Relaxed structures: Ta2WTiSi4

In Ta2WTiSi4, every Ti atom was replaced by Ge or Zr. Each began in the structure of Ta2WTiSi4, and the atoms and the lattice relaxed within its symmetry.

Ta2WTiSi4 (Pmm2), relaxed in r2SCAN (VASP):
{"group": "Pmm2", "cell": {"a": 3.031, "b": 7.97, "c": 5.069}, "sites": [["Si", "2g", 0, 0.2499, 0.6335], ["Si", "2h", 0.5, 0.244, 0.1286], ["Ta", "1b", 0, 0.5, 0.9709], ["Ta", "1c", 0.5, 0, 0.4703], ["Ti", "1d", 0.5, 0.5, 0.4698], ["W", "1a", 0, 0, 0.9706]]}

Ta2WGeSi4 (Pmm2), unstable to distortion according to a learned potential, relaxed in PBE (VASP):
{"group": "Pmm2", "cell": {"a": 3.189, "b": 8.308, "c": 4.753}, "sites": [["Ge", "1d", 0.5, 0.5, 0.4734], ["Si", "2g", 0, 0.241, 0.645], ["Si", "2h", 0.5, 0.2457, 0.108], ["Ta", "1b", 0, 0.5, 0.9629], ["Ta", "1c", 0.5, 0, 0.4783], ["W", "1a", 0, 0, 0.9855]]}

Ta2WZrSi4 (Pmm2), relaxed in PBE (VASP):
{"group": "Pmm2", "cell": {"a": 3.046, "b": 8.054, "c": 5.337}, "sites": [["Si", "2g", 0, 0.2396, 0.6498], ["Si", "2h", 0.5, 0.2397, 0.1214], ["Ta", "1b", 0, 0.5, 0.9657], ["Ta", "1c", 0.5, 0, 0.4639], ["W", "1a", 0, 0, 0.9691], ["Zr", "1d", 0.5, 0.5, 0.4647]]}
